Relaxed structures: CdSnO2

In CdSnO2, every Sn atom was replaced by Cu, Zn or Pb. Each began in the structure of CdSnO2, and the atoms and the lattice relaxed within its symmetry.

CdCuO2 (P4/mmm), unstable to distortion according to a learned potential, relaxed in PBE+D3(BJ) (VASP):
{"group": "P4/mmm", "cell": {"a": 3.863, "c": 3.124}, "sites": [["Cd", "1a", 0, 0, 0], ["Cu", "1d", 0.5, 0.5, 0.5], ["O", "2e", 0, 0.5, 0.5]]}

CdZnO2 (P4/mmm), unstable to distortion according to a learned potential, relaxed in PBE+D3(BJ) (VASP):
{"group": "P4/mmm", "cell": {"a": 3.977, "c": 3.1}, "sites": [["Cd", "1a", 0, 0, 0], ["O", "2e", 0, 0.5, 0.5], ["Zn", "1d", 0.5, 0.5, 0.5]]}

CdPbO2 (P4mm), unstable to distortion according to a learned potential, relaxed in PBE+D3(BJ) (VASP) (doubtful):
{"group": "P4mm", "cell": {"a": 4.268, "c": 3.896}, "sites": [["Cd", "1a", 0, 0, 0.1905], ["O", "2c", 0, 0.5, 0.0318], ["Pb", "1b", 0.5, 0.5, 0.7459]]}

CdCuO2 (P4mm), held on the lattice of CdSnO2, relaxed in PBE+D3(BJ) (VASP):
{"group": "P4mm", "cell": {"a": 3.968, "c": 4.326}, "sites": [["Cd", "1a", 0, 0, 0.1902], ["Cu", "1b", 0.5, 0.5, 0.9004], ["O", "2c", 0, 0.5, 0.9547]]}
